HfTa3Si4 (Pmma)

This crystal was modelled from HfTi3Si4 (Pmm2; itself made from TiSi by substitution) by replacing Ti by Ta.

VASP relaxed the cell in LDA, with PBE PAW potentials (Si, Hf_pv, Ta_pv), a 450 eV cutoff, Gaussian smearing of 0.1 eV. That geometry also served for r2SCAN (GPAW). A copy was also relaxed with the machine-learned potential MACE-MPA-0.

Computing times, on virtual CPUs of a shared server
Method | k-points | One run
LDA (VASP) | 10×5×4 | not given
r2SCAN (GPAW) | 10×5×4 | 8.1 min on 8 CPUs
MACE-MPA-0 | n/a | 1 s on 1 CPU
One run is the wall time to compute the 16-atom cell from scratch, at fixed geometry with those k-points, plus any analysis of its bands, orbitals and charges, which differs between methods.

A machine-learned potential finds that this structure, once disturbed, distorts and gains at least 190 meV per atom. The density of states is a broadened average over interpolated bands, and can be 20% or more from the value at the Fermi level itself.

Method | Formation energy (eV/atom) | Volume per atom (Å³) | Density of states within 0.4 eV of E_F (states/eV per atom)
LDA | −0.349 | 15.61 | 0.41
MACE-MPA-0 | −0.283 | 16.03 | n/a
r2SCAN | n/a | n/a | 0.36

It has no band gap in LDA.

At 0 K, MACE-MPA-0 finds it unstable, with imaginary vibration at the zone centre (down to 72i cm⁻¹).

data_HfTa3Si4
_symmetry_space_group_name_H-M 'Pmma'
_symmetry_Int_Tables_number 51
_cell_length_a 3.549
_cell_length_b 7.53
_cell_length_c 9.346
_cell_angle_alpha 90
_cell_angle_beta 90
_cell_angle_gamma 90
loop_
_atom_site_label
_atom_site_fract_x
_atom_site_fract_y
_atom_site_fract_z
Si1 0.25 0.2494 0.1339
Si2 0.25 0.2439 0.6116
Ta1 0.75 0.5 0.1178
Ta2 0.75 0 0.119
Ta3 0.25 0 0.3689
Hf1 0.25 0.5 0.3688